Orthorhombic ReFePt2 from first principles

ReFePt2 was built from MnFePt2 (Pmmm; itself made from NiFe by substitution) by replacing Mn by Re.

How was it computed?
We optimised the atoms and lattice with plane-wave PBE in Quantum ESPRESSO, keeping the symmetry. We then ran r2SCAN (VASP) on the result. For comparison we relaxed it with the machine-learned potential PET-OMat-S.

Computing times, on virtual CPUs of a shared server
Method | k-points | One run
PBE (Quantum ESPRESSO) | 9×9×7 | 3.9 min on 16 CPUs
r2SCAN (VASP) | 9×9×7 | not given
PET-OMat-S | n/a | under 1 s on 1 CPU
One run is the wall time to compute the 8-atom cell from scratch, at fixed geometry with those k-points, plus any analysis of its bands, orbitals and charges, which differs between methods.

The density of states is a broadened average over interpolated bands, and can be 20% or more from the value at the Fermi level itself. Bulk ReFePt2 was computed with one antiparallel order, which can lower its symmetry. At its relaxed geometry under PBE, the parallel order ends about 75 meV per magnetic atom lower, so the moment, gap and stability given are not the ground state's.

Where are the atoms?
The crystal is orthorhombic (Pmmm). Its 8-atom cell in fractional coordinates:
a, b, c = 4.801, 4.801, 5.375 Å; α, β, γ = 90°, 90°, 110.78°
Re 0 0 0
Re 0.5 0.5 0
Fe 0 0 0.5
Fe 0.5 0.5 0.5
Pt 0.5 0 0.7502
Pt 0.5 0 0.2498
Pt 0 0.5 0.7502
Pt 0 0.5 0.2498

What is known of its stability?
At 0 K, PET-OMat-S finds it unstable, with imaginary vibration at the zone centre (down to 31i cm⁻¹).

What does the calculation predict?
Property | PBE | PET-OMat-S | r2SCAN
Formation energy (eV/atom) | −0.070 | −0.102 | n/a
Volume per atom (Å³) | 14.48 | 14.51 | n/a
Bulk modulus (GPa) | n/a | 241 | n/a
Density of states within 0.4 eV of E_F (states/eV per atom) | 1.04 | n/a | 0.83

It has no band gap in PBE, and the states at the Fermi level are mainly Fe d, Re d and Pt d.